Hexagonal KYbSe2 from first principles

This crystal was built from CsYbSe2 (P63/mmc) by replacing Cs by K.

The geometry is from HSE06 (VASP, 450 eV cutoff) under symmetry constraints. Values from r2SCAN (VASP) and the machine-learned potential PET-OMat-S follow a separate relaxation.

Computing times, on virtual CPUs of a shared Intel Xeon server
Method | k-points | One run
HSE06 (VASP) | 4×4×1 | 5.1 min on 2 CPUs
r2SCAN (VASP) | 8×8×2 | 3.7 min on 1 CPU
LAK (VASP) | 8×8×2 | 8.7 min on 1 CPU
mTASK (VASP) | 8×8×2 | 20 min on 1 CPU
PBE0 (VASP) | 4×4×1 | 88 s on 4 CPUs
HSE06+BSE (VASP) | 7×7×2 | 12 min on 16 CPUs
PET-OMat-S | n/a | under 1 s on 1 CPU
One run is the wall time to compute the 8-atom cell from scratch, at fixed geometry with those k-points, plus any analysis of its bands, orbitals and charges, which differs between methods. Semilocal runs correct the energies, forces and stresses of HSE06 (VASP) for a coarse k-mesh, and a single run's time leaves them out. The time of a method with +BSE in its name includes its semilocal bands and screening, but not the run whose gap it borrows.

HSE06: The 4f electrons are frozen in the core as in Yb3+, so there are no 4f levels or moments. r2SCAN: The 4f electrons are frozen in the core as in Yb3+, so there are no 4f levels or moments. The HSE06 k-mesh is coarse, which can put its gap about 0.05 eV off.

data_KYbSe2
_symmetry_space_group_name_H-M 'P63/mmc'
_symmetry_Int_Tables_number 194
_cell_length_a 4.116
_cell_length_b 4.116
_cell_length_c 15.325
_cell_angle_alpha 90
_cell_angle_beta 90
_cell_angle_gamma 120
loop_
_atom_site_label
_atom_site_fract_x
_atom_site_fract_y
_atom_site_fract_z
Se1 0.6667 0.3333 0.1005
K1 0.3333 0.6667 0.25
Yb1 0 0 0

At 0 K, PBEsol in the program VASP finds no imaginary vibration at the zone centre.

Band gap (eV): HSE06 gives 2.89, r2SCAN gives 2.44
Formation energy (eV/atom): r2SCAN gives −2.035, PET-OMat-S gives −1.744
Volume per atom (Å³): HSE06 gives 28.11, r2SCAN gives 28.02, PET-OMat-S gives 28.65
Bulk modulus (GPa): PET-OMat-S gives 37
Harmonic-mean electron mass (m_e): HSE06 gives 0.502, r2SCAN gives 0.520

In HSE06 the gap is indirect; the valence edge is mainly Se p; the conduction edge is mainly Yb d. mTASK in the program VASP disagrees on the band gap, giving 3.73 eV. Excitons were added by the Bethe-Salpeter equation (HSE06+BSE, in VASP), on r2SCAN bands moved rigidly to the gap of HSE06. In tests, such excitons' binding energies lay 10 to 90% above those of published calculations. The ions are held still. In a polar crystal their screening weakens the real binding, at times severalfold if it is well under 1 eV. The equation's k-mesh and limited bands can put its refractive index 5% off, or 10% near the absorption edge. HSE06's gap is often 1 to 3 eV too narrow in a wide-gap crystal, and about 1 eV in a thin film, which puts the excitons too low by as much, and an index up to 15% too high. In HSE06+BSE, the lowest direct exciton's binding energy is 0.45 eV and the mean refractive index at 589 nm is 2.62. The binding energy counts from the smallest direct gap, and that exciton is dark or weak.

A sample of this composition has been made, with a cell that fits R-3m (Xing et al., 2021).